Relaxed structures: Pt2PdNi4

The amount of Al in Pt2PdNi4 was varied, by putting it in place of one Ni atom (next to 9 Ni and 3 Pd) in cells of 28 and 7 atoms. In each cell the atoms and the lattice relaxed.

Al substituting for Ni (next to 9 Ni and 3 Pd) in Pt2PdNi4 (R3m), 6.25% Al, spin-polarized, relaxed in r2SCAN:
{"group": "R3m", "cell": {"a": 5.338, "c": 44.314}, "sites": [["Al", "3a", 0, 0, 0.2883], ["Ni", "3a", 0, 0, 0.7093], ["Ni", "3a", 0, 0, 0.8594], ["Ni", "3a", 0, 0, 0.9984], ["Ni", "9b", 0.0006, 0.5003, 0.8598], ["Ni", "9b", 0.0012, 0.5006, 0.2891], ["Ni", "9b", 0.1669, 0.3337, 0.0422], ["Ni", "9b", 0.1692, 0.3385, 0.3327], ["Pd", "3a", 0, 0, 0.5746], ["Pd", "9b", 0.0016, 0.5008, 0.5742], ["Pt", "3a", 0, 0, 0.1457], ["Pt", "3a", 0, 0, 0.4234], ["Pt", "9b", 0.0002, 0.5001, 0.146], ["Pt", "9b", 0.1668, 0.3336, 0.7563]]}

Al substituting for Ni (next to 9 Ni and 3 Pd) in Pt2PdNi4 (R3m), 6.25% Al, spin-polarized, relaxed in PBEsol:
{"group": "R3m", "cell": {"a": 5.301, "c": 43.874}, "sites": [["Al", "3a", 0, 0, 0.7119], ["Ni", "3a", 0, 0, 0.001], ["Ni", "3a", 0, 0, 0.1406], ["Ni", "3a", 0, 0, 0.2908], ["Ni", "9b", 0, 0.5, 0.2912], ["Ni", "9b", 0.0001, 0.5001, 0.1402], ["Ni", "9b", 0.0006, 0.5003, 0.7108], ["Ni", "9b", 0.002, 0.501, 0.0007], ["Pd", "3a", 0, 0, 0.4255], ["Pd", "9b", 0.1672, 0.3344, 0.7591], ["Pt", "3a", 0, 0, 0.5764], ["Pt", "3a", 0, 0, 0.8547], ["Pt", "9b", 0, 0.5, 0.5765], ["Pt", "9b", 0.1667, 0.3334, 0.1879]]}

Al substituting for Ni (next to 9 Ni and 3 Pd) in Pt2PdNi4 (R3m), 25% Al, spin-polarized, relaxed in r2SCAN:
7
Lattice="-2.7181 0 0 1.3591 -2.354 0 1.3591 0.7847 14.5651" pbc="T T T"
Ni 0 -1.569 1.858
Pt -1.359 -0.785 3.925
Pt 0 0 6.362
Ni 0 -1.569 8.415
Pd 1.359 -0.785 10.569
Al 0 0 12.623
Ni 0 -1.569 14.509

Al substituting for Ni (next to 9 Ni and 3 Pd) in Pt2PdNi4 (R3m), 25% Al, spin-polarized, relaxed in PBEsol:
7
Lattice="-2.7006 0 0 1.3503 -2.3388 0 1.3503 0.7796 14.4133" pbc="T T T"
Ni 0 -1.559 1.845
Pt -1.35 -0.78 3.903
Pt 0 0 6.281
Ni 0 -1.559 8.33
Pd 1.35 -0.78 10.456
Al 0 0 12.487
Ni 0 -1.559 14.351
